Relaxed structures: LaIr3Pt2

In LaIr3Pt2, one Pt atom in 12 was replaced by Co or Au. All runs used one cell of 36 atoms, in which the atoms and the lattice relaxed.

LaIr3Pt2 (P6/mmm), relaxed in r2SCAN+rVV10:
{"group": "P6/mmm", "cell": {"a": 5.345, "c": 4.334}, "sites": [["Ir", "3g", 0, 0.5, 0.5], ["La", "1a", 0, 0, 0], ["Pt", "2c", "1/3", "2/3", 0]]}

Co substituting for Pt in LaIr3Pt2 (P6/mmm), 1 in 12, spin-polarized, relaxed in r2SCAN:
{"group": "P-62m", "cell": {"a": 9.294, "c": 8.644}, "sites": [["Co", "1a", 0, 0, 0], ["Ir", "6i", 0, 0.8363, 0.2448], ["Ir", "12l", 0.1665, 0.6678, 0.2501], ["La", "3f", 0, 0.3372, 0], ["La", "3g", 0, 0.3369, 0.5], ["Pt", "1b", 0, 0, 0.5], ["Pt", "2c", "1/3", "2/3", 0], ["Pt", "2d", "1/3", "2/3", 0.5], ["Pt", "3f", 0, 0.6714, 0], ["Pt", "3g", 0, 0.6731, 0.5]]}

Co substituting for Pt in LaIr3Pt2 (P6/mmm), 1 in 12, spin-polarized, relaxed in PBEsol:
{"group": "P-62m", "cell": {"a": 9.221, "c": 8.603}, "sites": [["Co", "1a", 0, 0, 0], ["Ir", "6i", 0, 0.1633, 0.2428], ["Ir", "12l", 0.1666, 0.4987, 0.2504], ["La", "3f", 0, 0.6673, 0], ["La", "3g", 0, 0.6637, 0.5], ["Pt", "1b", 0, 0, 0.5], ["Pt", "2c", "1/3", "2/3", 0], ["Pt", "2d", "1/3", "2/3", 0.5], ["Pt", "3f", 0, 0.3321, 0], ["Pt", "3g", 0, 0.3269, 0.5]]}

Co substituting for Pt in LaIr3Pt2 (P6/mmm), 1 in 12, spin-polarized, relaxed in r2SCAN+rVV10:
{"group": "P-62m", "cell": {"a": 9.258, "c": 8.62}, "sites": [["Co", "1a", 0, 0, 0], ["Ir", "6i", 0, 0.8362, 0.2447], ["Ir", "12l", 0.1666, 0.6678, 0.2501], ["La", "3f", 0, 0.3367, 0], ["La", "3g", 0, 0.3368, 0.5], ["Pt", "1b", 0, 0, 0.5], ["Pt", "2c", "1/3", "2/3", 0], ["Pt", "2d", "1/3", "2/3", 0.5], ["Pt", "3f", 0, 0.6708, 0], ["Pt", "3g", 0, 0.673, 0.5]]}

Au substituting for Pt in LaIr3Pt2 (P6/mmm), 1 in 12, relaxed in r2SCAN:
{"group": "P-62m", "cell": {"a": 9.304, "c": 8.7}, "sites": [["Au", "1a", 0, 0, 0], ["Ir", "6i", 0, 0.1677, 0.2537], ["Ir", "12l", 0.1665, 0.5004, 0.2497], ["La", "3f", 0, 0.663, 0], ["La", "3g", 0, 0.6663, 0.5], ["Pt", "1b", 0, 0, 0.5], ["Pt", "2c", "1/3", "2/3", 0], ["Pt", "2d", "1/3", "2/3", 0.5], ["Pt", "3f", 0, 0.331, 0], ["Pt", "3g", 0, 0.3341, 0.5]]}

Au substituting for Pt in LaIr3Pt2 (P6/mmm), 1 in 12, relaxed in PBEsol:
{"group": "P-62m", "cell": {"a": 9.241, "c": 8.652}, "sites": [["Au", "1a", 0, 0, 0], ["Ir", "6i", 0, 0.8323, 0.2536], ["Ir", "12l", 0.1666, 0.6663, 0.2497], ["La", "3f", 0, 0.3366, 0], ["La", "3g", 0, 0.3336, 0.5], ["Pt", "1b", 0, 0, 0.5], ["Pt", "2c", "1/3", "2/3", 0], ["Pt", "2d", "1/3", "2/3", 0.5], ["Pt", "3f", 0, 0.6687, 0], ["Pt", "3g", 0, 0.6657, 0.5]]}

Au substituting for Pt in LaIr3Pt2 (P6/mmm), 1 in 12, relaxed in r2SCAN+rVV10:
{"group": "P-62m", "cell": {"a": 9.268, "c": 8.673}, "sites": [["Au", "1a", 0, 0, 0], ["Ir", "6i", 0, 0.8324, 0.2536], ["Ir", "12l", 0.1665, 0.6662, 0.2497], ["La", "3f", 0, 0.3368, 0], ["La", "3g", 0, 0.3337, 0.5], ["Pt", "1b", 0, 0, 0.5], ["Pt", "2c", "1/3", "2/3", 0], ["Pt", "2d", "1/3", "2/3", 0.5], ["Pt", "3f", 0, 0.6689, 0], ["Pt", "3g", 0, 0.6659, 0.5]]}
